Relaxed structures from a DFT study of P on Se's site in GeSe2 (I-42d)

They can include metastable forms and reference structures, such as a clean host or a free molecule. Learned potentials proposed many of the starting structures, and made any amorphous part.

A periodic cell (32 Ge, 1 P and 63 Se atoms, charge +1), relaxed in r2SCAN+rVV10:
96
Lattice="0 -11.5864 -9.6418 -11.5864 0 -9.6418 11.5864 0 -9.6418" pbc="T T T"
P 1.462 -11.012 -27.167
Ge 0.132 -9.1 -26.377
Se -1.571 -10.27 -25.212
Ge -2.944 -8.717 -24.08
Se -4.38 -10.154 -22.851
Se 1.491 -10.107 -22.863
Se -1.479 -7.282 -22.908
Ge -2.928 -11.585 -21.646
Ge 2.891 -11.556 -21.636
Se -1.463 -4.389 -20.57
Se -1.441 -10.162 -20.475
Se 4.338 -10.116 -20.452
Se -4.39 -7.224 -20.51
Se 1.478 -7.223 -20.462
Se -7.434 -10.117 -20.395
Ge 5.803 -11.567 -19.281
Ge -5.865 -11.508 -19.279
Ge -0.026 -5.794 -19.322
Ge 5.797 -5.793 -19.273
Ge -0.032 -0.212 -19.244
Se -1.715 -1.612 -18.356
Se -4.375 -10.095 -18.11
Se 1.429 -10.137 -18.072
Se 7.247 -10.136 -18.079
Se -7.242 -7.2 -18.093
Se -1.466 -7.222 -18.107
Se 4.354 -7.226 -18.059
Se -4.357 -4.327 -18.11
Se 1.34 -4.259 -18.099
Ge -0.264 -2.877 -17.041
Ge -0.022 -8.673 -16.904
Ge 5.8 -8.686 -16.876
Ge -5.771 -8.623 -16.889
Ge -5.778 -2.885 -16.874
Se 1.001 -1.081 -15.865
Se 4.221 -4.202 -15.792
Se -1.477 -10.113 -15.714
Se 4.356 -10.112 -15.657
Se -10.139 -7.427 -15.698
Se 7.278 -7.26 -15.702
Se -4.323 -7.198 -15.672
Se 1.428 -7.231 -15.708
Se -7.205 -4.329 -15.666
Se -7.151 -10.094 -15.637
Se -1.423 -4.306 -15.582
Se -4.336 -1.456 -15.641
Ge -2.876 -8.653 -14.482
Ge 2.885 -8.661 -14.498
Ge -8.676 -2.901 -14.475
Ge 2.944 -2.701 -14.546
Ge -8.61 -8.687 -14.41
Ge -2.955 -2.915 -14.398
Se 4.317 -7.128 -13.378
Se 1.452 -4.145 -13.381
Se 1.447 -10.114 -13.293
Se -1.434 -7.224 -13.257
Se -10.1 -4.398 -13.31
Se 7.244 -4.338 -13.295
Se 4.365 -1.292 -13.343
Se -4.277 -10.098 -13.233
Se -7.199 -7.229 -13.208
Se -4.349 -4.385 -13.179
Se -7.267 -1.441 -13.248
Se -1.507 -1.534 -13.131
Ge 2.913 -5.658 -12.16
Ge -2.84 -11.578 -12.07
Ge 8.658 -5.825 -12.097
Ge -8.665 -5.782 -12.033
Ge -2.882 -5.833 -11.998
Se 1.493 -7.169 -11.012
Se -10.184 -1.536 -10.964
Se 7.175 -1.403 -10.958
Se 4.337 -4.275 -10.876
Se -1.366 -10.204 -10.781
Se -4.332 -7.261 -10.788
Se -7.239 -4.333 -10.815
Se -4.429 -1.394 -10.812
Se 1.462 -1.447 -10.831
Se -1.447 -4.466 -10.693
Ge 5.772 -5.754 -9.682
Ge 0.066 -5.924 -9.587
Ge -0.001 -0.014 -9.622
Se -1.194 -7.643 -8.494
Se -7.247 -1.449 -8.454
Se -4.333 -4.355 -8.43
Se 1.473 -4.436 -8.393
Se -1.427 -1.49 -8.444
Se 4.37 -1.425 -8.423
Ge -5.749 -2.857 -7.288
Ge 0.016 -2.95 -7.249
Se -1.453 -4.37 -6.053
Se 1.454 -1.49 -6.062
Se -4.335 -1.442 -6.037
Ge -2.888 -2.91 -4.857
Se -1.446 -1.465 -3.652
Ge 2.841 -0.011 -2.424

A periodic cell (32 Ge, 1 P and 63 Se atoms, charge +1), relaxed in r2SCAN+rVV10:
96
Lattice="0 -11.5864 -9.6418 -11.5864 0 -9.6418 11.5864 0 -9.6418" pbc="T T T"
Ge 0.139 -8.947 -25.966
Se -1.526 -10.265 -25.036
Ge -2.955 -8.69 -23.945
Ge 2.955 -8.663 -23.932
Se -4.391 -10.174 -22.797
Se 1.507 -10.116 -22.752
Se -1.506 -7.257 -22.754
Ge 2.908 -5.771 -21.594
Se -1.488 -4.312 -20.452
Se -1.45 -10.181 -20.412
Se 4.368 -10.193 -20.41
Se -7.319 -10.072 -20.416
Se -4.392 -7.195 -20.414
Se 1.439 -7.196 -20.404
Ge -5.853 -11.534 -19.253
Ge 5.833 -5.836 -19.252
Ge -0.039 -5.747 -19.243
Se 1.445 -10.147 -18.051
Se 1.384 -4.25 -18.079
Se 7.273 -10.193 -18.042
Se -4.412 -10.103 -18.041
Se 4.395 -7.271 -18.037
Se -7.293 -7.181 -18.039
Se -1.452 -7.226 -18.049
Se -4.373 -4.344 -17.996
Se -1.51 -1.29 -18.01
Ge -5.865 -8.66 -16.856
Ge -0.005 -8.688 -16.868
Ge 5.843 -8.723 -16.851
Ge -0.051 -2.793 -16.879
Ge -5.795 -2.898 -16.776
Se -7.415 -10.082 -15.738
Se -1.464 -10.138 -15.689
Se 7.379 -7.287 -15.729
Se 1.455 -7.242 -15.686
Se -1.443 -4.279 -15.663
Se 4.289 -4.281 -15.722
Se 1.394 -1.34 -15.688
Se 4.388 -10.129 -15.625
Se -4.411 -7.258 -15.622
Se -7.23 -4.327 -15.546
Se -4.373 -1.471 -15.53
Se -10.238 -7.225 -15.326
Ge -2.934 -8.726 -14.48
Ge 2.918 -8.661 -14.479
Ge 8.686 -2.999 -14.53
Ge 2.893 -2.785 -14.536
Ge -8.695 -2.881 -14.379
Ge -2.896 -2.918 -14.375
Se -4.418 -10.192 -13.354
Se 4.413 -7.199 -13.356
Se 1.45 -10.099 -13.281
Se -1.465 -7.272 -13.295
Se 7.219 -4.382 -13.292
Se 1.497 -4.273 -13.333
Se 4.36 -1.41 -13.296
Se -10.121 -4.325 -13.157
Se -7.192 -7.199 -13.142
Se -4.309 -4.377 -13.15
Se -1.467 -1.517 -13.111
Se -7.292 -1.42 -13.149
Ge 3.032 -5.664 -12.189
Ge 8.563 -0.13 -12.176
Ge 2.85 -11.517 -12
Ge -2.873 -5.876 -12.009
Ge 8.633 -5.759 -11.982
Ge -2.911 -0.023 -11.964
Ge 2.941 -0.045 -11.985
Se -1.631 -10.192 -11.055
Se 1.594 -7.181 -11.089
Se 7.185 -1.527 -10.856
Se -4.279 -7.31 -10.757
Se -7.188 -4.359 -10.783
Se 4.382 -4.266 -10.848
Se 1.468 -1.481 -10.812
Se -4.419 -1.415 -10.793
Se -1.447 -4.494 -10.681
Se -10.196 -1.274 -10.697
Ge -0.158 -11.403 -9.652
Ge 0.197 -5.872 -9.722
Ge 5.752 -5.743 -9.589
Ge 5.823 -0.054 -9.592
Ge 0.029 -0.037 -9.604
P 0.942 -9.439 -8.779
Se -0.893 -7.923 -8.723
Se 1.519 -4.489 -8.352
Se -4.348 -4.348 -8.43
Se -1.397 -1.538 -8.443
Se -7.263 -1.425 -8.422
Se 4.367 -1.452 -8.349
Ge -5.802 -2.888 -7.269
Ge 0.036 -2.983 -7.23
Se -1.409 -4.446 -6.055
Se -4.308 -1.505 -6.067
Se 1.44 -1.508 -6.017
Se -1.498 -1.525 -3.684

A periodic cell (16 Ge, 1 P and 31 Se atoms, charge +1), relaxed in HSE06:
48
Lattice="-11.5864 0 0 0 -11.5864 0 -5.7932 -5.7932 9.6418" pbc="T T T"
Ge -0.133 -11.374 0.02
P -10.649 -9.423 0.899
Se -0.87 -7.903 0.977
Se -4.38 -10.144 1.234
Se -7.234 -7.218 1.202
Se -4.375 -4.34 1.171
Se -7.228 -1.444 1.173
Se -1.442 -1.349 1.236
Se -10.136 -4.411 1.298
Ge -5.812 -8.676 2.396
Ge -11.601 -2.864 2.376
Ge -5.798 -2.889 2.371
Ge -11.431 -8.946 2.991
Se -7.309 -10.11 3.542
Se -13.039 -4.325 3.547
Se -4.362 -13.061 3.598
Se -10.121 -13.038 3.556
Se -4.329 -7.234 3.552
Se -7.226 -4.324 3.583
Se -13.167 -10.193 3.852
Se -10.182 -7.264 3.976
Ge -8.671 -2.887 4.764
Ge -2.92 -2.915 4.775
Ge -3.003 -8.608 4.922
Ge -8.566 -8.717 4.955
Se -10.133 -4.378 5.878
Se -13.036 -13.09 5.964
Se -7.243 -13.048 5.996
Se -4.361 -4.334 5.998
Se -4.379 -10.123 6.071
Se -7.184 -7.251 6.133
Se -13.155 -7.205 6.143
Se -10.01 -10.138 6.163
Ge -14.387 -11.532 7.123
Ge -8.764 -5.826 7.158
Ge -8.66 -11.702 7.3
Ge -14.543 -5.691 7.311
Se -7.405 -15.915 8.319
Se -15.797 -12.995 8.291
Se -12.956 -10.154 8.377
Se -10.209 -7.208 8.399
Se -13.05 -15.876 8.475
Se -10.129 -13.107 8.484
Se -7.263 -10.324 8.646
Se -15.954 -7.035 8.648
Ge -11.61 -17.344 9.636
Ge -17.194 -11.66 9.61
Ge -11.571 -11.611 9.622

A periodic cell (16 Ge, 1 P and 31 Se atoms, net moment 1 μB), relaxed in HSE06:
48
Lattice="-11.5864 0 0 0 -11.5864 0 -5.7932 -5.7932 9.6418" pbc="T T T"
Ge -5.812 -11.557 0.017
Ge -11.544 -11.543 0.006
Ge -11.566 -5.807 0.005
Ge -5.77 -5.8 0.025
Se -4.371 -10.136 1.227
Se -1.366 -7.303 1.191
Se -7.204 -7.235 1.239
Se -10.14 -4.348 1.198
Se -4.344 -4.346 1.219
Se -7.215 -1.457 1.202
Se -1.415 -1.436 1.157
P -10.085 -10.289 1.312
Ge -11.504 -8.769 2.366
Ge -5.779 -8.681 2.444
Ge -11.588 -2.888 2.365
Ge -5.773 -2.887 2.407
Se -4.315 -13.051 3.606
Se -10.157 -13.029 3.578
Se -13.008 -10.13 3.6
Se -10.14 -7.281 3.612
Se -4.304 -7.271 3.634
Se -13.009 -4.315 3.595
Se -7.239 -4.29 3.616
Se -7.215 -10.095 3.67
Ge -8.691 -14.442 4.801
Ge -14.432 -8.702 4.825
Ge -8.689 -8.667 4.845
Ge -14.464 -2.903 4.81
Se -13.019 -13.071 6.029
Se -7.261 -13.01 6.013
Se -4.272 -10.161 6.029
Se -10.117 -10.127 6.043
Se -13.017 -7.242 6.032
Se -4.304 -4.358 6.001
Se -10.107 -4.323 6.004
Se -7.26 -7.234 6.058
Ge -14.438 -11.618 7.23
Ge -8.685 -11.575 7.237
Ge -14.482 -5.818 7.218
Ge -8.674 -5.747 7.233
Se -7.225 -15.917 8.448
Se -15.92 -13.024 8.43
Se -13.013 -10.184 8.448
Se -7.216 -10.172 8.441
Se -15.976 -7.22 8.378
Se -10.14 -7.158 8.436
Se -13.101 -15.95 8.477
Se -10.107 -13.01 8.461

A periodic cell (16 Ge, 1 P and 31 Se atoms, charge -1), relaxed in HSE06:
48
Lattice="-11.5864 0 0 0 -11.5864 0 -5.7932 -5.7932 9.6418" pbc="T T T"
Ge -11.583 -5.836 0.04
Ge -5.778 -5.802 0.008
Ge -11.48 -11.47 0.096
Se -1.391 -1.457 1.126
P -10.073 -10.125 1.197
Se -4.367 -10.144 1.205
Se -7.203 -7.256 1.205
Se -4.364 -4.353 1.22
Se -10.174 -4.346 1.216
Se -7.21 -1.442 1.198
Se -1.407 -7.234 1.28
Ge -11.493 -8.802 2.316
Ge -5.785 -8.7 2.423
Ge -11.582 -2.851 2.386
Ge -5.781 -2.88 2.408
Se -10.094 -13.026 3.572
Se -4.325 -13.046 3.607
Se -13.026 -10.118 3.601
Se -7.217 -10.116 3.643
Se -10.171 -7.307 3.635
Se -4.339 -7.282 3.63
Se -12.996 -4.29 3.624
Se -7.219 -4.309 3.612
Ge -14.466 -14.471 4.817
Ge -14.453 -8.709 4.812
Ge -8.693 -8.682 4.815
Ge -8.698 -2.894 4.801
Se -7.272 -13.054 6.028
Se -13.07 -13.023 6.05
Se -10.097 -10.16 6.021
Se -4.312 -10.124 6.05
Se -13.056 -7.225 6.004
Se -10.098 -4.366 5.995
Se -4.301 -4.333 6.014
Se -7.264 -7.272 6.058
Ge -8.674 -11.59 7.239
Ge -14.488 -5.804 7.234
Ge -8.661 -5.78 7.247
Ge -14.494 -11.579 7.263
Se -13.006 -15.963 8.403
Se -13.009 -10.163 8.446
Se -7.197 -10.193 8.434
Se -15.963 -7.18 8.418
Se -10.135 -7.215 8.421
Se -7.234 -15.96 8.46
Se -15.883 -13.038 8.495
Se -10.11 -13.016 8.457
Ge -11.577 -5.792 9.627

A periodic cell (16 Ge, 1 P and 31 Se atoms, charge +3), relaxed in HSE06:
48
Lattice="-11.5864 0 0 0 -11.5864 0 -5.7932 -5.7932 9.6418" pbc="T T T"
Ge -5.972 -11.394 0.006
Ge -11.297 -11.674 0.275
Se -1.072 -8.19 0.935
Se -1.54 -1.435 0.938
Se -7.266 -1.46 1.077
Se -4.411 -10.118 1.2
Se -4.352 -4.269 1.167
Se -7.184 -7.152 1.262
Se -10.297 -4.55 1.293
P -9.856 -11.128 2.077
Ge -11.876 -2.982 2.16
Ge -5.799 -2.826 2.322
Ge -5.693 -8.545 2.433
Ge -11.321 -9.34 2.792
Se -7.432 -4.174 3.419
Se -10.562 -12.847 3.511
Se -10.13 -7.462 3.544
Se -4.092 -7.166 3.484
Se -4.409 -12.992 3.58
Se -13.11 -4.312 3.616
Se -6.974 -9.963 3.829
Se -13.148 -10.308 3.851
Ge -8.664 -14.197 4.611
Ge -3.038 -2.883 4.798
Ge -14.468 -8.627 4.881
Ge -8.569 -8.621 4.902
Se -7.271 -12.859 5.905
Se -4.428 -4.414 5.945
Se -10.297 -3.881 5.898
Se -13.119 -13.129 6.019
Se -7.343 -6.858 5.978
Se -4.32 -10.07 6.084
Se -10.047 -9.986 6.133
Se -13.026 -7.168 6.053
Ge -9.199 -5.714 6.767
Ge -14.412 -11.513 7.197
Ge -14.536 -5.764 7.204
Ge -8.741 -11.593 7.27
Se -15.779 -13.085 8.305
Se -16.045 -7.217 8.305
Se -10.167 -13.042 8.438
Se -12.973 -10.111 8.406
Se -10.198 -6.962 8.387
Se -13.285 -15.819 8.507
Se -7.252 -10.364 8.626
Se -6.426 -15.514 8.823
Ge -17.305 -11.859 9.57
Ge -11.564 -11.547 9.629

A periodic cell (16 Ge, 1 P and 31 Se atoms, charge +2, net moment 1 μB), relaxed in HSE06:
48
Lattice="-11.5864 0 0 0 -11.5864 0 -5.7932 -5.7932 9.6418" pbc="T T T"
Ge -11.609 -5.992 0.077
Ge -11.559 -0.173 0.09
Se -1.693 -1.541 0.922
Se -1.265 -7.805 1.142
Se -4.301 -4.296 1.137
Se -7.163 -1.422 1.051
Se -4.347 -10.079 1.21
Se -7.161 -7.152 1.242
Se -10.316 -4.413 1.294
P -10.094 -11.02 1.84
Ge -11.874 -2.882 2.228
Ge -5.74 -2.837 2.283
Ge -5.709 -8.568 2.432
Ge -11.446 -9.138 2.642
Se -10.562 -12.724 3.438
Se -7.392 -4.16 3.37
Se -4.361 -13.047 3.61
Se -10.152 -7.397 3.565
Se -4.148 -7.194 3.57
Se -7.086 -9.989 3.713
Se -13.007 -4.297 3.704
Se -13.12 -10.265 3.838
Ge -8.605 -14.22 4.637
Ge -14.484 -8.68 4.931
Ge -8.596 -8.59 4.884
Ge -3.009 -2.933 4.852
Se -7.208 -12.824 5.863
Se -10.044 -4.086 5.871
Se -7.204 -7.042 6.01
Se -4.429 -4.474 5.969
Se -13.141 -13.142 6.088
Se -4.353 -10.131 6.115
Se -10.051 -10.029 6.077
Se -13.049 -7.209 6.099
Ge -8.704 -11.585 7.228
Ge -8.595 -5.495 7.156
Ge -14.479 -11.585 7.275
Ge -14.537 -5.809 7.283
Se -10.131 -6.902 8.254
Se -10.142 -13.043 8.383
Se -13.001 -10.153 8.418
Se -15.977 -7.327 8.382
Se -13.248 -15.86 8.536
Se -6.917 -15.838 8.451
Se -15.871 -13.074 8.484
Se -7.238 -10.318 8.557
Ge -11.618 -17.198 9.6
Ge -11.53 -11.564 9.606

A periodic cell (16 Ge, 1 P and 31 Se atoms, charge +3), relaxed in DD-RSH-CAM:
48
Lattice="-11.5864 0 0 0 -11.5864 0 -5.7932 -5.7932 9.6418" pbc="T T T"
Ge -11.301 -11.674 0.277
Se -1.069 -8.192 0.936
Se -1.543 -1.43 0.941
Se -7.262 -1.459 1.061
Se -4.408 -10.118 1.191
Se -4.349 -4.271 1.169
Se -7.186 -7.156 1.258
Se -10.312 -4.544 1.309
P -9.858 -11.131 2.081
Ge -11.891 -2.976 2.176
Ge -5.8 -2.826 2.31
Ge -5.686 -8.544 2.421
Ge -11.328 -9.342 2.798
Se -7.436 -4.169 3.409
Se -10.56 -12.851 3.512
Se -10.131 -7.468 3.547
Se -4.09 -7.174 3.488
Se -4.424 -12.993 3.584
Se -13.127 -4.31 3.624
Se -6.968 -9.965 3.809
Se -13.151 -10.315 3.859
Ge -8.661 -14.2 4.618
Ge -3.05 -14.466 4.802
Ge -14.468 -8.634 4.886
Ge -8.558 -8.629 4.891
Se -7.257 -12.852 5.891
Se -4.437 -4.414 5.949
Se -10.284 -3.882 5.904
Se -13.133 -13.13 6.025
Se -7.358 -6.852 5.967
Se -4.324 -10.068 6.094
Se -10.038 -9.985 6.133
Se -13.027 -7.171 6.055
Ge -9.19 -5.701 6.758
Ge -14.416 -11.511 7.204
Ge -14.541 -5.771 7.201
Ge -8.731 -11.597 7.26
Se -15.77 -13.075 8.336
Se -16.048 -7.218 8.314
Se -10.164 -13.032 8.434
Se -12.965 -10.117 8.404
Se -10.186 -6.954 8.369
Se -13.282 -15.834 8.499
Se -7.258 -10.36 8.623
Se -6.407 -15.51 8.828
Ge -11.752 -17.195 9.637
Ge -17.311 -11.847 9.579
Ge -11.563 -11.549 9.633

A periodic cell (16 Ge, 1 P and 31 Se atoms, charge +2, net moment 1 μB), relaxed in DD-RSH-CAM:
48
Lattice="-11.5864 0 0 0 -11.5864 0 -5.7932 -5.7932 9.6418" pbc="T T T"
Ge -11.61 -6.003 0.058
Ge -11.547 -0.183 0.105
Se -1.687 -1.55 0.923
Se -1.246 -7.856 1.105
Se -4.299 -4.295 1.147
Se -7.159 -1.423 1.052
Se -4.361 -10.082 1.211
Se -7.155 -7.153 1.243
Se -10.326 -4.441 1.302
P -10.066 -11.031 1.848
Ge -11.883 -2.903 2.229
Ge -5.743 -2.84 2.285
Ge -5.706 -8.564 2.436
Ge -11.44 -9.167 2.646
Se -10.562 -12.736 3.421
Se -7.403 -4.153 3.37
Se -10.162 -7.406 3.547
Se -4.368 -13.045 3.609
Se -4.143 -7.203 3.567
Se -7.081 -9.974 3.73
Se -13.028 -4.296 3.708
Se -13.121 -10.27 3.847
Ge -8.613 -14.213 4.631
Ge -14.487 -8.682 4.928
Ge -8.598 -8.572 4.885
Ge -3.015 -2.923 4.856
Se -7.226 -12.814 5.858
Se -10.04 -4.063 5.889
Se -7.211 -7.01 5.998
Se -4.419 -4.461 5.98
Se -13.138 -13.14 6.085
Se -4.353 -10.137 6.112
Se -10.043 -10.006 6.091
Se -13.04 -7.216 6.087
Ge -8.713 -11.58 7.232
Ge -8.602 -5.48 7.163
Ge -14.474 -11.583 7.269
Ge -14.527 -5.813 7.265
Se -10.126 -6.887 8.264
Se -10.155 -13.036 8.384
Se -13.002 -10.156 8.42
Se -15.978 -7.313 8.374
Se -13.254 -15.86 8.529
Se -6.891 -15.835 8.46
Se -15.859 -13.071 8.483
Se -7.246 -10.322 8.565
Ge -11.628 -17.194 9.6
Ge -11.532 -11.556 9.615

A periodic cell (16 Ge, 1 P and 31 Se atoms, charge +1), relaxed in DD-RSH-CAM:
48
Lattice="-11.5864 0 0 0 -11.5864 0 -5.7932 -5.7932 9.6418" pbc="T T T"
Ge -0.147 -11.37 0.023
P -10.646 -9.42 0.896
Se -0.869 -7.908 0.971
Se -4.386 -10.144 1.22
Se -7.226 -7.221 1.191
Se -4.364 -4.343 1.17
Se -7.229 -1.445 1.181
Se -1.441 -1.35 1.241
Se -10.139 -4.414 1.294
Ge -5.81 -8.677 2.39
Ge -11.601 -2.867 2.374
Ge -5.791 -2.892 2.365
Ge -11.431 -8.95 2.989
Se -4.358 -13.061 3.591
Se -10.121 -13.047 3.556
Se -7.307 -10.097 3.551
Se -4.338 -7.237 3.559
Se -13.042 -4.312 3.556
Se -7.229 -4.313 3.578
Se -13.168 -10.191 3.854
Se -10.184 -7.272 3.977
Ge -8.672 -2.888 4.771
Ge -2.928 -2.914 4.782
Ge -3.001 -8.605 4.923
Ge -8.569 -8.714 4.966
Se -10.129 -4.384 5.881
Se -13.039 -13.09 5.963
Se -7.241 -13.053 6.003
Se -4.363 -4.335 6.01
Se -4.372 -10.123 6.07
Se -7.176 -7.25 6.134
Se -13.144 -7.209 6.141
Se -10.016 -10.14 6.165
Ge -14.39 -11.538 7.126
Ge -8.757 -5.825 7.16
Ge -8.661 -11.702 7.299
Ge -14.535 -5.695 7.306
Se -7.403 -15.905 8.316
Se -15.798 -13.003 8.294
Se -12.953 -10.153 8.366
Se -10.213 -7.204 8.39
Se -13.051 -15.874 8.473
Se -10.133 -13.101 8.485
Se -7.266 -10.329 8.648
Se -15.959 -7.015 8.65
Ge -11.616 -17.351 9.631
Ge -17.195 -11.667 9.608
Ge -11.569 -11.602 9.62

A periodic cell (16 Ge, 1 P and 31 Se atoms, net moment 1 μB), relaxed in DD-RSH-CAM:
48
Lattice="-11.5864 0 0 0 -11.5864 0 -5.7932 -5.7932 9.6418" pbc="T T T"
Ge -5.811 -11.558 0.011
Ge -11.546 -11.545 0.003
Ge -5.77 -5.8 0.019
Se -4.381 -10.136 1.227
Se -1.357 -7.3 1.192
Se -7.194 -7.235 1.238
Se -10.152 -4.348 1.198
Se -4.354 -4.347 1.219
Se -7.207 -1.455 1.202
Se -1.407 -1.44 1.158
P -10.086 -10.285 1.31
Ge -11.507 -8.766 2.374
Ge -5.779 -8.681 2.449
Ge -11.588 -2.888 2.373
Ge -5.774 -2.886 2.41
Se -4.317 -13.05 3.606
Se -10.155 -13.029 3.578
Se -13.008 -10.128 3.603
Se -10.14 -7.279 3.612
Se -4.304 -7.271 3.633
Se -13.01 -4.317 3.594
Se -7.237 -4.291 3.615
Se -7.215 -10.097 3.669
Ge -8.691 -14.443 4.794
Ge -14.435 -8.702 4.821
Ge -8.688 -8.667 4.838
Ge -14.464 -2.903 4.803
Se -13.03 -13.072 6.029
Se -7.273 -13.011 6.013
Se -4.265 -10.161 6.031
Se -10.104 -10.127 6.043
Se -13.028 -7.243 6.031
Se -4.294 -4.358 6
Se -10.097 -4.321 6.003
Se -7.271 -7.233 6.057
Ge -14.438 -11.617 7.236
Ge -8.685 -11.575 7.245
Ge -14.482 -5.817 7.223
Ge -8.676 -5.748 7.236
Se -7.226 -15.921 8.448
Se -15.918 -13.024 8.431
Se -13.013 -10.182 8.448
Se -7.215 -10.169 8.441
Se -15.974 -7.219 8.379
Se -10.138 -7.159 8.437
Se -13.099 -15.952 8.476
Se -10.108 -13.011 8.461
Ge -17.36 -11.599 9.64

A periodic cell (16 Ge, 1 P and 31 Se atoms, charge -1), relaxed in DD-RSH-CAM:
48
Lattice="-11.5864 0 0 0 -11.5864 0 -5.7932 -5.7932 9.6418" pbc="T T T"
Ge -11.593 -5.824 0.049
Ge -5.776 -5.804 0.02
Ge -11.485 -11.461 0.097
Se -1.389 -1.451 1.126
P -10.062 -10.124 1.192
Se -4.369 -10.148 1.208
Se -7.209 -7.253 1.211
Se -10.154 -4.356 1.215
Se -4.354 -4.351 1.221
Se -7.207 -1.439 1.196
Se -1.4 -7.228 1.298
Ge -11.496 -8.814 2.315
Ge -5.789 -8.702 2.421
Ge -11.583 -2.862 2.366
Ge -5.78 -2.882 2.401
Se -4.326 -13.052 3.603
Se -10.097 -13.046 3.559
Se -13.027 -10.125 3.602
Se -7.222 -10.115 3.641
Se -10.175 -7.308 3.62
Se -4.339 -7.286 3.625
Se -12.998 -4.274 3.628
Se -7.223 -4.299 3.61
Ge -14.469 -14.467 4.829
Ge -14.455 -8.712 4.808
Ge -8.701 -8.684 4.807
Ge -8.698 -2.893 4.808
Se -7.265 -13.054 6.029
Se -10.095 -10.164 6.021
Se -7.272 -7.275 6.048
Se -13.068 -7.232 6.011
Se -10.098 -4.369 5.995
Se -4.305 -4.333 6.021
Se -13.06 -13.026 6.052
Se -4.306 -10.121 6.056
Ge -8.671 -11.592 7.236
Ge -14.488 -5.797 7.238
Ge -8.662 -5.782 7.243
Ge -14.496 -11.587 7.26
Se -13.002 -15.957 8.4
Se -7.235 -15.958 8.448
Se -13.012 -10.18 8.446
Se -7.199 -10.19 8.425
Se -15.961 -7.168 8.427
Se -10.132 -7.213 8.423
Se -15.881 -13.021 8.519
Se -10.111 -13.009 8.461
Ge -11.579 -5.791 9.623

A periodic cell (16 Ge and 32 Se atoms), relaxed in HSE06:
48
Lattice="-11.5864 0 0 0 -11.5864 0 -5.7932 -5.7932 9.6418" pbc="T T T"
Se -10.191 -10.142 1.204
Se -4.391 -10.136 1.201
Se -7.227 -7.237 1.201
Se -1.449 -7.247 1.204
Se -10.189 -4.346 1.2
Se -4.39 -4.338 1.194
Se -1.461 -1.454 1.174
Se -7.237 -1.44 1.18
Ge -11.609 -8.689 2.411
Ge -5.808 -8.685 2.41
Ge -11.615 -2.887 2.391
Ge -5.815 -2.884 2.39
Se -10.166 -13.046 3.588
Se -4.367 -13.049 3.599
Se -13.045 -10.112 3.629
Se -7.251 -10.108 3.618
Se -10.15 -7.263 3.6
Se -4.351 -7.269 3.612
Se -13.057 -4.309 3.602
Se -7.265 -4.305 3.594
Ge -8.707 -8.683 4.812
Ge -2.916 -8.694 4.829
Ge -8.717 -2.883 4.799
Ge -2.927 -2.893 4.805
Se -13.088 -13.042 6.019
Se -7.29 -13.028 6.005
Se -10.129 -10.131 6.019
Se -4.342 -10.145 6.027
Se -13.083 -7.245 6.037
Se -7.29 -7.232 6.019
Se -10.136 -4.337 5.998
Se -4.349 -4.349 6.003
Ge -14.506 -11.594 7.231
Ge -8.709 -11.583 7.22
Ge -14.509 -5.782 7.222
Ge -8.714 -5.776 7.212
Se -13.059 -15.939 8.42
Se -7.26 -15.939 8.419
Se -15.944 -13.015 8.445
Se -10.15 -13.009 8.429
Se -13.051 -10.167 8.425
Se -7.251 -10.166 8.421
Se -15.955 -7.203 8.431
Se -10.156 -7.194 8.42
Ge -11.609 -17.363 9.624
Ge -5.826 -17.371 9.632
Ge -11.6 -11.584 9.632
Ge -5.817 -11.591 9.64

A periodic cell (16 Ge and 32 Se atoms), relaxed in DD-RSH-CAM:
48
Lattice="-11.5864 0 0 0 -11.5864 0 -5.7932 -5.7932 9.6418" pbc="T T T"
Se -10.192 -10.135 1.202
Se -4.39 -10.128 1.197
Se -7.22 -7.23 1.198
Se -1.444 -7.24 1.202
Se -10.191 -4.339 1.2
Se -4.389 -4.33 1.193
Se -7.229 -1.432 1.177
Se -1.455 -1.447 1.172
Ge -11.606 -8.682 2.409
Ge -5.804 -8.677 2.406
Ge -11.612 -2.879 2.391
Ge -5.811 -2.876 2.388
Se -10.162 -13.041 3.586
Se -4.363 -13.045 3.598
Se -13.042 -10.101 3.627
Se -7.247 -10.098 3.614
Se -10.147 -7.259 3.597
Se -4.348 -7.266 3.609
Se -13.054 -4.298 3.602
Se -7.262 -4.292 3.591
Ge -8.713 -14.461 4.797
Ge -2.924 -14.472 4.805
Ge -8.703 -8.676 4.808
Ge -2.913 -8.687 4.827
Se -13.089 -13.035 6.02
Se -7.288 -13.021 6.003
Se -10.122 -10.124 6.015
Se -4.336 -10.137 6.025
Se -13.084 -7.238 6.035
Se -7.289 -7.224 6.014
Se -10.128 -4.329 5.996
Se -4.343 -4.341 6.001
Ge -14.503 -11.585 7.23
Ge -8.705 -11.575 7.217
Ge -14.506 -5.774 7.221
Ge -8.711 -5.769 7.209
Se -13.055 -15.935 8.417
Se -7.256 -15.936 8.416
Se -15.94 -13.003 8.445
Se -10.146 -12.996 8.426
Se -13.048 -10.162 8.424
Se -7.248 -10.162 8.418
Se -15.952 -7.193 8.43
Se -10.152 -7.185 8.417
Ge -11.604 -17.356 9.62
Ge -5.823 -17.364 9.631
Ge -11.595 -11.575 9.63
Ge -5.815 -11.583 9.639
